Relaxed structures: MnRu2As

One point defect at a time was put into MnRu2As: Ru-on-Mn antisite; Ru vacancy; H interstitial. The perfect cell has 32 atoms. Its lattice was held, and the atoms relaxed.

A neutral Ru-on-Mn antisite in MnRu2As (Fm-3m), 32-atom cell, spin-polarized, relaxed in r2SCAN:
{"group": "Fm-3m", "cell": {"a": 11.994}, "sites": [["As", "8c", 0.25, 0.25, 0.25], ["As", "24e", 0, 0, 0.2518], ["Mn", "4b", 0, 0, 0.5], ["Mn", "24d", 0, 0.25, 0.25], ["Ru", "4a", 0, 0, 0], ["Ru", "32f", 0.1239, 0.1239, 0.1239], ["Ru", "32f", 0.1261, 0.1261, 0.3739]]}

A neutral Ru-on-Mn antisite in MnRu2As (Fm-3m), 32-atom cell, spin-polarized, relaxed in PBEsol:
{"group": "Fm-3m", "cell": {"a": 11.916}, "sites": [["As", "8c", 0.25, 0.25, 0.25], ["As", "24e", 0, 0, 0.2515], ["Mn", "4b", 0, 0, 0.5], ["Mn", "24d", 0, 0.25, 0.25], ["Ru", "4a", 0, 0, 0], ["Ru", "32f", 0.1245, 0.1245, 0.1245], ["Ru", "32f", 0.1258, 0.1258, 0.3742]]}

A neutral Ru vacancy in MnRu2As (Fm-3m), 32-atom cell, spin-polarized, relaxed in r2SCAN:
{"group": "F-43m", "cell": {"a": 11.994}, "sites": [["As", "16e", 0.1231, 0.1231, 0.8769], ["As", "16e", 0.1273, 0.1273, 0.3727], ["Mn", "16e", 0.1169, 0.1169, 0.1169], ["Mn", "16e", 0.1253, 0.1253, 0.6253], ["Ru", "4b", 0, 0, 0.5], ["Ru", "4c", 0.25, 0.25, 0.25], ["Ru", "4d", 0.25, 0.25, 0.75], ["Ru", "24f", 0, 0, 0.2548], ["Ru", "24g", 0.0011, 0.25, 0.25]]}

A neutral Ru vacancy in MnRu2As (Fm-3m), 32-atom cell, spin-polarized, relaxed in PBEsol:
{"group": "F-43m", "cell": {"a": 11.916}, "sites": [["As", "16e", 0.1217, 0.1217, 0.8783], ["As", "16e", 0.127, 0.127, 0.373], ["Mn", "16e", 0.1175, 0.1175, 0.1175], ["Mn", "16e", 0.1255, 0.1255, 0.6255], ["Ru", "4b", 0, 0, 0.5], ["Ru", "4c", 0.25, 0.25, 0.25], ["Ru", "4d", 0.25, 0.25, 0.75], ["Ru", "24f", 0, 0, 0.2547], ["Ru", "24g", 0.0005, 0.25, 0.25]]}

A neutral H interstitial in MnRu2As (Fm-3m), 32-atom cell, spin-polarized, relaxed in r2SCAN:
33
Lattice="0 5.9969 5.9969 5.9969 0 5.9969 5.9969 5.9969 0" pbc="T T T"
Mn 6.01 5.984 0.043
Ru 1.53 1.506 1.502
Ru 4.495 4.462 1.503
As 3.124 2.889 2.998
H 1.248 4.208 2.998
Mn 2.977 5.954 2.998
As 6.009 5.98 2.998
Mn 5.973 8.951 2.998
Ru 4.511 1.488 4.542
Ru 4.495 4.462 4.494
Ru 7.508 4.488 4.458
Ru 4.489 7.466 4.482
Ru 7.527 7.503 4.495
Ru 1.509 4.489 4.627
As 5.998 2.977 5.997
As 3.013 5.99 6.009
Mn 6.01 5.984 5.954
As 9.01 5.99 5.985
As 5.998 8.974 5.997
Mn 9.004 8.986 6.038
Ru 7.505 4.489 7.367
Ru 4.525 4.506 7.498
Ru 4.511 7.485 7.452
Ru 7.483 7.472 7.499
Ru 10.486 7.466 7.512
Ru 7.508 10.485 7.536
Mn 3.012 5.988 8.995
As 5.915 6.094 8.995
Mn 6.008 8.984 8.995
As 9 8.985 8.995
Ru 7.483 7.472 10.491
Ru 10.522 10.503 10.493
Mn 9.004 8.986 11.952

A neutral H interstitial in MnRu2As (Fm-3m), 32-atom cell, spin-polarized, relaxed in PBEsol:
33
Lattice="0 5.9582 5.9582 5.9582 0 5.9582 5.9582 5.9582 0" pbc="T T T"
Mn 5.971 5.949 0.041
Ru 1.518 1.498 1.491
Ru 4.469 4.44 1.491
As 3.093 2.889 2.979
H 1.203 4.117 2.979
Mn 2.956 5.916 2.979
As 5.971 5.943 2.979
Mn 5.92 8.881 2.979
Ru 7.459 4.459 4.429
Ru 4.485 1.479 4.512
Ru 4.469 4.44 4.467
Ru 4.457 7.416 4.451
Ru 7.476 7.456 4.467
Ru 1.504 4.47 4.597
Mn 5.971 5.949 5.917
As 8.954 5.954 5.94
As 5.96 2.961 5.958
As 2.996 5.954 5.976
As 5.96 8.919 5.958
Mn 8.949 8.93 5.996
Ru 7.462 4.47 7.319
Ru 4.496 4.475 7.448
Ru 4.485 7.437 7.404
Ru 7.441 7.429 7.447
Ru 10.415 7.416 7.466
Ru 7.459 10.417 7.487
Mn 2.996 5.953 8.937
As 5.901 6.038 8.937
Mn 5.968 8.925 8.937
As 8.942 8.929 8.937
Ru 7.441 7.429 10.427
Ru 10.454 10.433 10.427
Mn 8.949 8.93 11.879
